Computed properties of Mo4GeSn3 (P-43m)

Mo4GeSn3 was modelled from Si4GeSn3 (P-43m; itself made from GeSi7 by substitution) by replacing Si by Mo.

How was it computed?
We optimised the atoms and lattice with plane-wave r2SCAN in our DFT code, keeping the symmetry. We then ran PBEsol+SOC (VASP) on the result. For comparison we relaxed it with PBEsol (our DFT code).

Computing times, on virtual CPUs of a shared AMD EPYC server
Method | k-points | One run
r2SCAN (our DFT code) | 6×6×6 | 79 s on 1 CPU
PBEsol (our DFT code) | 6×6×6 | 54 s on 1 CPU
PBEsol+SOC (VASP) | 6×6×6 | not given
SCAN (VASP) | 6×6×6 | not given
TM (VASP) | 6×6×6 | not given
HSE06 (our DFT code) | 5×5×5 | 62 s on 8 CPUs
PBEsol+DMFT (w2dynamics) | 6×6×6 | not given
One run is the wall time to compute the 8-atom cell from scratch, at fixed geometry with those k-points, plus any analysis of its bands, orbitals and charges, which differs between methods. DMFT's k-points and times are for primitive cells, which can have fewer atoms, and one run covers its bands and all the iterations of its loop.

A machine-learned potential finds that this structure, once disturbed, distorts and gains at least 1130 meV per atom. r2SCAN tends to overstate a metal's moments. The density of states is a broadened average over interpolated bands, and can be 20% or more from the value at the Fermi level itself. Bulk Mo4GeSn3 was computed with parallel spins. At its relaxed geometry under PBEsol, the lower of two antiparallel starts ends about 35 meV per magnetic atom higher, and no other order was tried. That test may not hold for r2SCAN, which finds much larger moments.

Where are the atoms?
The crystal is cubic (P-43m). Its primitive cell in extended XYZ format, in Å:
8
Lattice="6.1181 0 0 0 6.1181 0 0 0 6.1181" pbc="T T T"
Mo 1.437 1.437 1.437
Mo 4.681 1.437 4.681
Mo 4.681 4.681 1.437
Mo 1.437 4.681 4.681
Ge 0 0 0
Sn 0 3.059 3.059
Sn 3.059 3.059 0
Sn 3.059 0 3.059

What does the calculation predict?
Formation energy (eV/atom): r2SCAN gives 1.379, PBEsol gives 1.625
Spin moment per atom (μB): r2SCAN gives 1.01, PBEsol gives 0.96, PBEsol+SOC gives 0.99
Volume per atom (Å³): r2SCAN gives 28.63, PBEsol gives 27.33
Density of states at E_F (states/eV per atom): r2SCAN gives 0.22, PBEsol gives 1.08, PBEsol+SOC gives 0.74

It has no band gap in r2SCAN, and the states at the Fermi level are mainly Mo d and Sn p. It has none in HSE06 either. Dynamical mean-field theory (PBEsol+DMFT in w2dynamics; U = 3.2 eV and J = 0.53 eV on Mo d) describes the paramagnet at 600 K. Such results depend on U and J. The paramagnet is a bad metal, in which d electrons of Mo scatter too strongly to form quasiparticles, so it has no mass enhancement. It has unscreened d moments of up to 1.9 μB.

What is known of its stability?
At 0 K, r2SCAN finds it unstable, with imaginary vibration at the zone centre (down to 38i cm⁻¹). In r2SCAN it is unstable against its elements.